Relaxed structures: TaIrSi

One point defect at a time was put into TaIrSi: Si vacancy; Ta vacancy; Ir vacancy. The perfect cell has 24 atoms. Its lattice was held, and the atoms relaxed.

A neutral Si vacancy in TaIrSi (Pnma), 24-atom cell, relaxed in r2SCAN:
23
Lattice="-6.4001 3.7799 0 6.4001 3.7799 0 0 -3.7799 -7.2753" pbc="T T T"
Ir 4.166 0.945 -6.8
Ir -2.292 0.945 -6.75
Si -4.784 0.945 -6.401
Si 1.802 0.945 -6.336
Ta -0.214 -0.724 -5.943
Ta -0.214 2.614 -5.943
Ta -3.26 2.696 -4.902
Ta 3.14 2.974 -4.902
Si 4.953 0.945 -4.543
Ir 0.966 0.945 -4.087
Ir 0.921 4.725 -4.149
Ir -0.962 -0.867 -3.178
Ir -0.962 2.757 -3.178
Si -4.909 2.797 -2.752
Si 1.491 2.873 -2.752
Ta -2.94 0.945 -2.489
Ta 3.336 0.945 -2.35
Ta 0.136 0.945 -1.319
Ta 0.136 4.725 -1.266
Si -1.745 2.839 -0.889
Si 4.655 2.83 -0.889
Ir -4.168 2.829 -0.471
Ir 2.233 2.841 -0.471

A neutral Si vacancy in TaIrSi (Pnma), 24-atom cell, relaxed in PBEsol:
23
Lattice="-6.3664 3.7765 0 6.3664 3.7765 0 0 -3.7765 -7.2571" pbc="T T T"
Ir 4.145 0.944 -6.788
Ir -2.276 0.944 -6.736
Si -4.767 0.944 -6.382
Si 1.787 0.944 -6.316
Ta -0.215 -0.726 -5.926
Ta -0.215 2.615 -5.926
Ta -3.245 2.696 -4.893
Ta 3.121 2.969 -4.893
Si 4.92 0.944 -4.532
Ir 0.954 0.944 -4.071
Ir 0.923 4.721 -4.126
Ir -0.961 -0.859 -3.187
Ir -0.961 2.747 -3.187
Si -4.877 2.799 -2.742
Si 1.489 2.866 -2.742
Ta -2.922 0.944 -2.474
Ta 3.318 0.944 -2.342
Ta 0.135 0.944 -1.312
Ta 0.14 4.721 -1.271
Si -1.727 2.839 -0.892
Si 4.639 2.826 -0.892
Ir -4.145 2.827 -0.462
Ir 2.222 2.838 -0.462

A neutral Ta vacancy in TaIrSi (Pnma), 24-atom cell, relaxed in r2SCAN (doubtful: the result may have an error that comes from the set-up or the analysis):
23
Lattice="-6.4001 3.7799 0 6.4001 3.7799 0 0 -3.7799 -7.2753" pbc="T T T"
Ir -2.245 0.945 -6.761
Ir 4.206 0.945 -6.785
Si 1.76 0.945 -6.421
Si -4.667 0.945 -6.336
Ta -0.177 -0.86 -6.052
Ta -0.177 2.75 -6.052
Ta 3.068 2.743 -4.867
Ta -3.332 2.927 -4.867
Si 5 0.945 -4.561
Si -1.544 0.945 -4.404
Ir 0.908 0.945 -4.142
Ir 1.015 4.725 -4.095
Ir -0.921 -0.973 -3.192
Ir -0.921 2.863 -3.192
Si -4.859 2.789 -2.704
Si 1.541 2.881 -2.704
Ta 3.342 0.945 -2.408
Ta 0.153 0.945 -1.315
Ta 0.074 4.725 -1.226
Si -1.817 2.777 -0.988
Si 4.583 2.893 -0.988
Ir 2.227 2.788 -0.428
Ir -4.174 2.882 -0.428

A neutral Ta vacancy in TaIrSi (Pnma), 24-atom cell, relaxed in PBEsol (doubtful: the result may have an error that comes from the set-up or the analysis):
23
Lattice="-6.3664 3.7765 0 6.3664 3.7765 0 0 -3.7765 -7.2571" pbc="T T T"
Ir -2.231 0.944 -6.762
Ir 4.183 0.944 -6.775
Si 1.747 0.944 -6.396
Si -4.653 0.944 -6.318
Ta -0.181 -0.854 -6.03
Ta -0.181 2.742 -6.03
Ta 3.052 2.749 -4.865
Ta -3.314 2.916 -4.865
Si 4.966 0.944 -4.554
Si -1.557 0.944 -4.387
Ir 0.906 0.944 -4.117
Ir 1.007 4.721 -4.08
Ir -0.913 -0.973 -3.189
Ir -0.913 2.862 -3.189
Si -4.82 2.783 -2.697
Si 1.547 2.882 -2.697
Ta 3.331 0.944 -2.395
Ta 0.16 0.944 -1.313
Ta 0.078 4.721 -1.229
Si -1.804 2.77 -0.989
Si 4.563 2.895 -0.989
Ir 2.211 2.785 -0.42
Ir -4.155 2.879 -0.42

A neutral Ir vacancy in TaIrSi (Pnma), 24-atom cell, relaxed in r2SCAN:
23
Lattice="-6.4001 3.7799 0 6.4001 3.7799 0 0 -3.7799 -7.2753" pbc="T T T"
Ir 4.134 0.945 -6.798
Si -4.585 0.945 -6.396
Si 1.695 0.945 -6.38
Ta -0.142 -0.979 -5.989
Ta -0.142 2.869 -5.989
Ta -3.328 2.781 -4.924
Ta 3.072 2.889 -4.924
Si -1.47 0.945 -4.693
Si 4.91 0.945 -4.519
Ir 0.966 0.945 -4.1
Ir 0.92 4.725 -4.102
Ir -0.936 -0.919 -3.149
Ir -0.936 2.809 -3.149
Si -4.904 2.814 -2.745
Si 1.496 2.856 -2.745
Ta -2.983 0.945 -2.403
Ta 3.361 0.945 -2.39
Ta 0.135 0.945 -1.262
Ta 0.072 4.725 -1.263
Si 4.626 2.714 -0.813
Si -1.774 2.956 -0.813
Ir -4.157 2.827 -0.476
Ir 2.243 2.843 -0.476

A neutral Ir vacancy in TaIrSi (Pnma), 24-atom cell, relaxed in PBEsol:
23
Lattice="-6.3664 3.7765 0 6.3664 3.7765 0 0 -3.7765 -7.2571" pbc="T T T"
Ir 4.118 0.944 -6.793
Si -4.55 0.944 -6.381
Si 1.681 0.944 -6.36
Ta -0.138 -0.988 -5.968
Ta -0.138 2.876 -5.968
Ta -3.315 2.787 -4.913
Ta 3.052 2.877 -4.913
Si -1.473 0.944 -4.709
Si 4.88 0.944 -4.507
Ir 0.952 0.944 -4.086
Ir 0.921 4.721 -4.084
Ir -0.937 -0.915 -3.146
Ir -0.937 2.804 -3.146
Si -4.875 2.815 -2.736
Si 1.492 2.85 -2.736
Ta -2.958 0.944 -2.391
Ta 3.34 0.944 -2.387
Ta 0.132 0.944 -1.261
Ta 0.082 4.721 -1.269
Si 4.603 2.695 -0.801
Si -1.763 2.97 -0.801
Ir -4.139 2.822 -0.469
Ir 2.227 2.843 -0.469
